Relaxed structures: ZnSe

In ZnSe, one Se atom in 18 was replaced by N or Cl. All runs used one cell of 36 atoms, in which the atoms and the lattice relaxed.

N substituting for Se in ZnSe (P63mc), 1 in 18, relaxed in PBEsol (Quantum ESPRESSO):
{"group": "R3m", "cell": {"a": 11.768, "c": 19.365}, "sites": [["N", "3a", 0, 0, 0.5961], ["Se", "3a", 0, 0, 0.2628], ["Se", "3a", 0, 0, 0.9303], ["Se", "9b", 0.2142, 0.1071, 0.7604], ["Se", "9b", 0.2196, 0.1098, 0.4346], ["Se", "9b", 0.2216, 0.4432, 0.7632], ["Se", "18c", 0.0067, 0.3383, 0.2625], ["Zn", "3a", 0, 0, 0.0553], ["Zn", "3a", 0, 0, 0.3874], ["Zn", "3a", 0, 0, 0.6966], ["Zn", "9b", 0.1808, 0.0904, 0.5627], ["Zn", "9b", 0.2212, 0.4424, 0.8883], ["Zn", "9b", 0.2221, 0.4442, 0.5532], ["Zn", "18c", 0.0006, 0.3309, 0.3879]]}

Cl substituting for Se in ZnSe (P63mc), 1 in 18, spin-polarized, relaxed in PBEsol (Quantum ESPRESSO):
{"group": "R3m", "cell": {"a": 11.983, "c": 19.527}, "sites": [["Cl", "3a", 0, 0, 0.5978], ["Se", "3a", 0, 0, 0.2628], ["Se", "3a", 0, 0, 0.9288], ["Se", "9b", 0.2212, 0.1106, 0.4295], ["Se", "9b", 0.2213, 0.1106, 0.0967], ["Se", "9b", 0.2214, 0.4427, 0.428], ["Se", "18c", 0.0018, 0.3345, 0.5964], ["Zn", "3a", 0, 0, 0.0544], ["Zn", "3a", 0, 0, 0.3874], ["Zn", "3a", 0, 0, 0.7285], ["Zn", "9b", 0.2176, 0.4351, 0.2206], ["Zn", "9b", 0.2212, 0.1106, 0.8868], ["Zn", "9b", 0.2221, 0.4442, 0.8886], ["Zn", "18c", 0.0003, 0.3316, 0.0549]]}
